Cubic MnPtCoSn from first principles

MnPtCoSn was derived from MnRhCoSn (F-43m) by replacing Rh by Pt.

The geometry is from r2SCAN (VASP, 500 eV cutoff) under symmetry constraints. Values from PBEsol (VASP), the machine-learned potential MACE-MPA-0 and TPSS (VASP) follow a separate relaxation.

Computing times, on virtual CPUs of a shared AMD EPYC server
Method | k-points | One run
r2SCAN (VASP) | 11×11×11 | not given
PBEsol (VASP) | 11×11×11 | not given
TPSS (VASP) | 11×11×11 | not given
MACE-MPA-0 | n/a | under 1 s on 1 CPU
PBEsol+DMFT (w2dynamics) | 16×16×16 | 12 min on 8 CPUs
One run is the wall time to compute the 4-atom cell from scratch, at fixed geometry with those k-points, plus any analysis of its bands, orbitals and charges, which differs between methods. DMFT's k-points and times are for primitive cells, which can have fewer atoms, and one run covers its bands and all the iterations of its loop.

A machine-learned potential finds that this structure, once disturbed, distorts and gains at least 14 meV per atom. r2SCAN tends to overstate a metal's moments. The formation energy's elemental references include antiferromagnetic fcc Mn. The Fermi velocity is from interpolated bands, which at times puts it 10 to 20% too low. The density of states is a broadened average over interpolated bands, and can be 20% or more from the value at the Fermi level itself. The spins were started parallel, and another order may lie lower.

{"space_group": "F-43m (No. 216)", "abc_angstrom": [6.264, 6.264, 6.264], "angles": [90, 90, 90], "sites": [["Mn", "4a", 0, 0, 0], ["Co", "4c", 0.25, 0.25, 0.25], ["Pt", "4d", 0.25, 0.25, 0.75], ["Sn", "4b", 0, 0, 0.5]]}

Property | r2SCAN | PBEsol | MACE-MPA-0 | TPSS
Formation energy (eV/atom) | −0.396 | −0.169 | −0.223 | n/a
Spin moment per atom (μB) | 1.50 | 1.33 | n/a | 1.44
Volume per atom (Å³) | 15.36 | 14.74 | 15.28 | 15.13
Density of states at E_F (states/eV per atom) | 0.17 | 0.84 | n/a | 0.56
Highest phonon at Γ (cm⁻¹) | n/a | 197 | 190 | n/a
Mean Fermi velocity (10⁵ m/s) | 10.0 | 3.1 | n/a | 4.0

It has no band gap in r2SCAN. Dynamical mean-field theory (PBEsol+DMFT in w2dynamics; U = 7.3 eV and J = 0.88 eV on Co d; U = 6 eV and J = 0.76 eV on Mn d) describes the paramagnet at 600 K. Such results depend on U and J. The paramagnet is a bad metal, in which d electrons of Mn scatter too strongly to form quasiparticles, so it has no mass enhancement. It has unscreened d moments of up to 3.8 μB.

At 0 K, PBEsol finds it unstable against strain, though SOGGA11 in the program VASP finds no imaginary vibration at the zone centre.